Tetragonal HfZrNb2O8 from first principles

This crystal was modelled from HfZrTi2O8 (P-4m2; itself made from HfO2 by substitution) by replacing Ti by Nb.

VASP relaxed the cell in PBE, with PBE PAW potentials (O, Zr_sv, Nb_sv, Hf_pv), a 520 eV cutoff, Gaussian smearing of 0.1 eV. A copy was also relaxed with the machine-learned potential SevenNet-0.

Computing times, on virtual CPUs of a shared server
Method | k-points | One run
PBE (VASP) | 10×10×3 | 4.9 min on 1 CPU
r2SCAN (VASP) | 10×10×3 | 5.6 min on 2 CPUs
SevenNet-0 | n/a | under 1 s on 1 CPU
One run is the wall time to compute the 12-atom cell from scratch, at fixed geometry with those k-points, plus any analysis of its bands, orbitals and charges, which differs between methods.

The density of states is a broadened average over interpolated bands, and can be 20% or more from the value at the Fermi level itself. The orbitals' densities at the program's own Fermi level add up to more than the PBE density of states. Two such values in three are over 10% too low, and some by half.

The crystal is tetragonal (P-4m2). Its primitive cell in POSCAR format:
HfZrNb2O8
1.0
3.5858 0 0
0 3.5858 0
0 0 10.322
O Nb Zr Hf
8 2 1 1
Direct
0 0.5 0.1007
0.5 0 0.1561
0.5 0 0.8993
0 0.5 0.8439
0 0.5 0.5987
0.5 0 0.6541
0.5 0 0.4013
0 0.5 0.3459
0 0 0.7493
0 0 0.2507
0.5 0.5 0
0.5 0.5 0.5

Method | Formation energy (eV/atom) | Volume per atom (Å³) | Bulk modulus (GPa) | Density of states within 0.4 eV of E_F (states/eV per atom)
PBE | −2.888 | 11.06 | n/a | 0.52
SevenNet-0 | −2.859 | 11.33 | 145 | n/a

It has no band gap in PBE, and the states at the Fermi level are mainly Nb d.

At 0 K, SevenNet-0 finds it unstable, with imaginary vibration in a supercell of 48 atoms (down to 48i cm⁻¹).